Hexagonal Hf6CoTe2 from first principles

Hf6CoTe2 was derived from Hf6CoSe2 (P-62m) by replacing Se by Te.

The geometry is from r2SCAN (our DFT code, 500 eV cutoff) under symmetry constraints. Single-point runs followed with the hybrid HSE06 (our DFT code). Values from PBEsol (our DFT code) and the machine-learned potential PET-OMat-S follow a separate relaxation.

Computing times, on virtual CPUs of a shared AMD EPYC server
Method | k-points | One run
r2SCAN (our DFT code) | 5×5×9 | 64 s on 1 CPU
r2SCAN (VASP) | 5×5×9 | not given
PBEsol (our DFT code) | 5×5×9 | 55 s on 1 CPU
r2SCAN+rVV10 (our DFT code) | 5×5×9 | 46 s on 1 CPU
OFR2 (VASP) | 5×5×9 | not given
HSE06 (our DFT code) | 5×5×9 | 2 min on 8 CPUs
PET-OMat-S | n/a | under 1 s on 1 CPU
PBEsol+DMFT (w2dynamics) | 10×6×6 | not given
One run is the wall time to compute the 9-atom cell from scratch, at fixed geometry with those k-points, plus any analysis of its bands, orbitals and charges, which differs between methods. DMFT's k-points and times are for primitive cells, which can have fewer atoms, and one run covers its bands and all the iterations of its loop.

The properties listed below are for a state with no moment on Co. HSE06 tends to make a metal's bands too wide and its moments too large, so a GGA is often nearer to measurement. The density of states is a broadened average over interpolated bands, and can be 20% or more from the value at the Fermi level itself.

Property | r2SCAN | HSE06 | PBEsol | PET-OMat-S
Formation energy (eV/atom) | −0.477 | n/a | −0.514 | −0.416
Volume per atom (Å³) | 20.31 | n/a | 19.83 | 20.64
Bulk modulus (GPa) | n/a | n/a | 135 | 114
Density of states at E_F (states/eV per atom) | 0.50 | 0.41 | 0.54 | n/a
Shear modulus (GPa) | n/a | n/a | 73 | 41
Debye temperature from elasticity (K) | n/a | n/a | 292 | 222
Highest phonon at Γ (cm⁻¹) | n/a | n/a | 215 | 188

It has no band gap in r2SCAN, and the states at the Fermi level are mainly Hf d. It has none in HSE06 either. Dynamical mean-field theory (PBEsol+DMFT in w2dynamics; U = 7.3 eV and J = 0.88 eV on Co d; a static U of 2 eV on Te p) describes the paramagnet at 600 K. Such results depend on U and J, and some true Mott insulators stay metals. The paramagnet is a Fermi liquid. It has a mass enhancement of 1.0 and no large unscreened d moment.

At 0 K, PBEsol finds no imaginary vibration at the zone centre.

The crystal is hexagonal (P-62m). Its primitive cell in POSCAR format:
Hf6CoTe2
1.0
6.6537 0 -3.8415
-6.6537 0 -3.8415
0 3.5758 0
Co Te Hf
1 2 6
Direct
0 0 0
0.6667 0.3333 0.5
0.3333 0.6667 0.5
0 0.5992 0
0.5992 0 0
0.4008 0.4008 0
0 0.237 0.5
0.237 0 0.5
0.763 0.763 0.5